Relaxed structures: GeBi3SbTe7

Hydrostatic pressure was applied to GeBi3SbTe7. The atoms and the lattice relaxed at each pressure.

GeBi3SbTe7 (P3m1), at 1 GPa, relaxed in rev-vdW-DF2 (Quantum ESPRESSO):
{"group": "P3m1", "cell": {"a": 4.335, "c": 23.63}, "sites": [["Bi", "1b", "1/3", "2/3", 0.5883], ["Bi", "1c", "2/3", "1/3", 0.1542], ["Bi", "1c", "2/3", "1/3", 0.4146], ["Ge", "1a", 0, 0, 0.9969], ["Sb", "1b", "1/3", "2/3", 0.8445], ["Te", "1a", 0, 0, 0.2288], ["Te", "1a", 0, 0, 0.5017], ["Te", "1a", 0, 0, 0.7733], ["Te", "1b", "1/3", "2/3", 0.0666], ["Te", "1b", "1/3", "2/3", 0.3402], ["Te", "1c", "2/3", "1/3", 0.663], ["Te", "1c", "2/3", "1/3", 0.9279]]}

GeBi3SbTe7 (P3m1), at 2 GPa, relaxed in rev-vdW-DF2 (Quantum ESPRESSO):
{"group": "P3m1", "cell": {"a": 4.308, "c": 23.406}, "sites": [["Bi", "1b", "1/3", "2/3", 0.5887], ["Bi", "1c", "2/3", "1/3", 0.1547], ["Bi", "1c", "2/3", "1/3", 0.4142], ["Ge", "1a", 0, 0, 0.9969], ["Sb", "1b", "1/3", "2/3", 0.844], ["Te", "1a", 0, 0, 0.2303], ["Te", "1a", 0, 0, 0.5017], ["Te", "1a", 0, 0, 0.772], ["Te", "1b", "1/3", "2/3", 0.0668], ["Te", "1b", "1/3", "2/3", 0.3388], ["Te", "1c", "2/3", "1/3", 0.6644], ["Te", "1c", "2/3", "1/3", 0.9276]]}

GeBi3SbTe7 (P3m1), at 4 GPa, relaxed in rev-vdW-DF2 (Quantum ESPRESSO):
{"group": "P3m1", "cell": {"a": 4.257, "c": 23.092}, "sites": [["Bi", "1b", "1/3", "2/3", 0.5893], ["Bi", "1c", "2/3", "1/3", 0.1552], ["Bi", "1c", "2/3", "1/3", 0.4136], ["Ge", "1a", 0, 0, 0.9968], ["Sb", "1b", "1/3", "2/3", 0.8436], ["Te", "1a", 0, 0, 0.2321], ["Te", "1a", 0, 0, 0.5017], ["Te", "1a", 0, 0, 0.7705], ["Te", "1b", "1/3", "2/3", 0.0668], ["Te", "1b", "1/3", "2/3", 0.3369], ["Te", "1c", "2/3", "1/3", 0.6663], ["Te", "1c", "2/3", "1/3", 0.9275]]}
